Relaxed structures: Hf2ZrC2N

In Hf2ZrC2N, one Hf atom in 8 (next to 3 C and 3 N) was replaced by Nb or Mo. All runs used one cell of 24 atoms, in which the atoms and the lattice relaxed.

Hf2ZrC2N (P3m1), relaxed in BEEF-vdW (VASP):
{"group": "P3m1", "cell": {"a": 3.28, "c": 8.031}, "sites": [["C", "1b", "1/3", "2/3", 0.1677], ["C", "1c", "2/3", "1/3", 0.8281], ["Hf", "1a", 0, 0, 0.9995], ["Hf", "1b", "1/3", "2/3", 0.6717], ["N", "1a", 0, 0, 0.5043], ["Zr", "1c", "2/3", "1/3", 0.3287]]}

Hf2ZrC2N (P3m1), relaxed in r2SCAN+SOC (our DFT code):
{"group": "P3m1", "cell": {"a": 3.272, "c": 8.011}, "sites": [["C", "1b", "1/3", "2/3", 0.8321], ["C", "1c", "2/3", "1/3", 0.1722], ["Hf", "1a", 0, 0, 0.0005], ["Hf", "1b", "1/3", "2/3", 0.3282], ["N", "1a", 0, 0, 0.4959], ["Zr", "1c", "2/3", "1/3", 0.671]]}

Nb substituting for Hf (next to 3 C and 3 N) in Hf2ZrC2N (P3m1), 1 in 8, relaxed in r2SCAN (our DFT code):
{"group": "P3m1", "cell": {"a": 6.529, "c": 7.993}, "sites": [["C", "1a", 0, 0, 0.8312], ["C", "1c", "2/3", "1/3", 0.173], ["C", "3d", 0.0003, 0.5002, 0.8318], ["C", "3d", 0.1641, 0.3283, 0.1736], ["Hf", "1b", "1/3", "2/3", 0.0033], ["Hf", "3d", 0.3333, 0.1667, 0.0007], ["Hf", "3d", 0.5012, 0.0024, 0.3312], ["N", "1b", "1/3", "2/3", 0.496], ["N", "3d", 0.3344, 0.1672, 0.495], ["Nb", "1a", 0, 0, 0.3159], ["Zr", "1c", "2/3", "1/3", 0.6731], ["Zr", "3d", 0.1662, 0.3325, 0.6703]]}

Nb substituting for Hf (next to 3 C and 3 N) in Hf2ZrC2N (P3m1), 1 in 8, relaxed in PBEsol (our DFT code):
{"group": "P3m1", "cell": {"a": 6.484, "c": 7.932}, "sites": [["C", "1a", 0, 0, 0.8316], ["C", "1c", "2/3", "1/3", 0.1722], ["C", "3d", 0.0002, 0.5001, 0.832], ["C", "3d", 0.1641, 0.3281, 0.1731], ["Hf", "1b", "1/3", "2/3", 0.0033], ["Hf", "3d", 0.3332, 0.1666, 0.0007], ["Hf", "3d", 0.501, 0.002, 0.3317], ["N", "1b", "1/3", "2/3", 0.4965], ["N", "3d", 0.3332, 0.1666, 0.4952], ["Nb", "1a", 0, 0, 0.3185], ["Zr", "1c", "2/3", "1/3", 0.6717], ["Zr", "3d", 0.1663, 0.3326, 0.6693]]}

Nb substituting for Hf (next to 3 C and 3 N) in Hf2ZrC2N (P3m1), 1 in 8, relaxed in BEEF-vdW (VASP):
{"group": "P3m1", "cell": {"a": 6.541, "c": 8.012}, "sites": [["C", "1a", 0, 0, 0.8315], ["C", "1c", "2/3", "1/3", 0.1727], ["C", "3d", 0.0004, 0.5002, 0.8321], ["C", "3d", 0.1642, 0.3283, 0.1733], ["Hf", "1b", "1/3", "2/3", 0.0034], ["Hf", "3d", 0.3333, 0.1667, 0.0006], ["Hf", "3d", 0.5013, 0.0025, 0.3312], ["N", "1b", "1/3", "2/3", 0.4955], ["N", "3d", 0.3345, 0.1672, 0.4948], ["Nb", "1a", 0, 0, 0.3155], ["Zr", "1c", "2/3", "1/3", 0.6735], ["Zr", "3d", 0.1663, 0.3325, 0.6706]]}

Nb substituting for Hf (next to 3 C and 3 N) in Hf2ZrC2N (P3m1), 1 in 8, relaxed in r2SCAN+SOC (our DFT code):
{"group": "P3m1", "cell": {"a": 6.526, "c": 7.99}, "sites": [["C", "1a", 0, 0, 0.8313], ["C", "1c", "2/3", "1/3", 0.1729], ["C", "3d", 0.0003, 0.5001, 0.8319], ["C", "3d", 0.1642, 0.3283, 0.1735], ["Hf", "1b", "1/3", "2/3", 0.0034], ["Hf", "3d", 0.3333, 0.1667, 0.0007], ["Hf", "3d", 0.5012, 0.0024, 0.3311], ["N", "1b", "1/3", "2/3", 0.4959], ["N", "3d", 0.3344, 0.1672, 0.495], ["Nb", "1a", 0, 0, 0.3158], ["Zr", "1c", "2/3", "1/3", 0.6731], ["Zr", "3d", 0.1663, 0.3325, 0.6703]]}

Nb substituting for Hf (next to 3 C and 3 N) in Hf2ZrC2N (P3m1), 1 in 8, relaxed in HSE06 (our DFT code):
{"group": "P3m1", "cell": {"a": 6.514, "c": 7.974}, "sites": [["C", "1a", 0, 0, 0.83], ["C", "1c", "2/3", "1/3", 0.173], ["C", "3d", 0.0003, 0.5001, 0.8306], ["C", "3d", 0.1636, 0.3271, 0.1741], ["Hf", "1b", "1/3", "2/3", 0.0032], ["Hf", "3d", 0.3333, 0.1667, 0.0005], ["Hf", "3d", 0.5013, 0.0025, 0.3315], ["N", "1b", "1/3", "2/3", 0.4971], ["N", "3d", 0.3333, 0.1667, 0.4957], ["Nb", "1a", 0, 0, 0.3158], ["Zr", "1c", "2/3", "1/3", 0.6731], ["Zr", "3d", 0.1662, 0.3324, 0.6703]]}

Mo substituting for Hf (next to 3 C and 3 N) in Hf2ZrC2N (P3m1), 1 in 8, relaxed in r2SCAN (our DFT code):
{"group": "P3m1", "cell": {"a": 6.52, "c": 7.974}, "sites": [["C", "1a", 0, 0, 0.8307], ["C", "1c", "2/3", "1/3", 0.1732], ["C", "3d", 0.0003, 0.5001, 0.8314], ["C", "3d", 0.1638, 0.3276, 0.1737], ["Hf", "1b", "1/3", "2/3", 0.006], ["Hf", "3d", 0.332, 0.166, 0.0018], ["Hf", "3d", 0.5019, 0.0037, 0.3333], ["Mo", "1a", 0, 0, 0.3052], ["N", "1b", "1/3", "2/3", 0.4961], ["N", "3d", 0.3369, 0.1684, 0.4955], ["Zr", "1c", "2/3", "1/3", 0.6753], ["Zr", "3d", 0.1658, 0.3317, 0.6689]]}

Mo substituting for Hf (next to 3 C and 3 N) in Hf2ZrC2N (P3m1), 1 in 8, relaxed in PBEsol (our DFT code):
{"group": "P3m1", "cell": {"a": 6.472, "c": 7.915}, "sites": [["C", "1a", 0, 0, 0.8315], ["C", "1c", "2/3", "1/3", 0.1726], ["C", "3d", 0.0001, 0.5001, 0.8319], ["C", "3d", 0.1631, 0.3261, 0.1736], ["Hf", "1b", "1/3", "2/3", 0.0062], ["Hf", "3d", 0.3323, 0.1662, 0.0012], ["Hf", "3d", 0.5017, 0.0034, 0.3338], ["Mo", "1a", 0, 0, 0.3094], ["N", "1b", "1/3", "2/3", 0.4962], ["N", "3d", 0.3346, 0.1673, 0.4953], ["Zr", "1c", "2/3", "1/3", 0.6734], ["Zr", "3d", 0.1659, 0.3319, 0.6677]]}

Mo substituting for Hf (next to 3 C and 3 N) in Hf2ZrC2N (P3m1), 1 in 8, relaxed in BEEF-vdW (VASP):
{"group": "P3m1", "cell": {"a": 6.534, "c": 7.995}, "sites": [["C", "1a", 0, 0, 0.8311], ["C", "1c", "2/3", "1/3", 0.173], ["C", "3d", 0.0004, 0.5002, 0.8318], ["C", "3d", 0.1638, 0.3277, 0.1734], ["Hf", "1b", "1/3", "2/3", 0.006], ["Hf", "3d", 0.3322, 0.1661, 0.0015], ["Hf", "3d", 0.502, 0.0039, 0.3333], ["Mo", "1a", 0, 0, 0.3052], ["N", "1b", "1/3", "2/3", 0.4956], ["N", "3d", 0.3369, 0.1685, 0.4953], ["Zr", "1c", "2/3", "1/3", 0.6756], ["Zr", "3d", 0.1659, 0.3318, 0.6692]]}

Mo substituting for Hf (next to 3 C and 3 N) in Hf2ZrC2N (P3m1), 1 in 8, relaxed in r2SCAN+SOC (our DFT code):
{"group": "P3m1", "cell": {"a": 6.518, "c": 7.971}, "sites": [["C", "1a", 0, 0, 0.8309], ["C", "1c", "2/3", "1/3", 0.1732], ["C", "3d", 0.0003, 0.5002, 0.8315], ["C", "3d", 0.1639, 0.3277, 0.1736], ["Hf", "1b", "1/3", "2/3", 0.0061], ["Hf", "3d", 0.332, 0.166, 0.0018], ["Hf", "3d", 0.5019, 0.0037, 0.3332], ["Mo", "1a", 0, 0, 0.3051], ["N", "1b", "1/3", "2/3", 0.496], ["N", "3d", 0.337, 0.1685, 0.4954], ["Zr", "1c", "2/3", "1/3", 0.6753], ["Zr", "3d", 0.1659, 0.3317, 0.6689]]}

Mo substituting for Hf (next to 3 C and 3 N) in Hf2ZrC2N (P3m1), 1 in 8, relaxed in HSE06 (our DFT code):
{"group": "P3m1", "cell": {"a": 6.507, "c": 7.953}, "sites": [["C", "1a", 0, 0, 0.8293], ["C", "1c", "2/3", "1/3", 0.173], ["C", "3d", 0.0003, 0.5002, 0.83], ["C", "3d", 0.1635, 0.327, 0.1741], ["Hf", "1b", "1/3", "2/3", 0.0062], ["Hf", "3d", 0.3318, 0.1659, 0.0019], ["Hf", "3d", 0.5019, 0.0037, 0.3336], ["Mo", "1a", 0, 0, 0.3046], ["N", "1b", "1/3", "2/3", 0.4973], ["N", "3d", 0.3362, 0.1681, 0.4963], ["Zr", "1c", "2/3", "1/3", 0.6754], ["Zr", "3d", 0.1658, 0.3315, 0.6689]]}
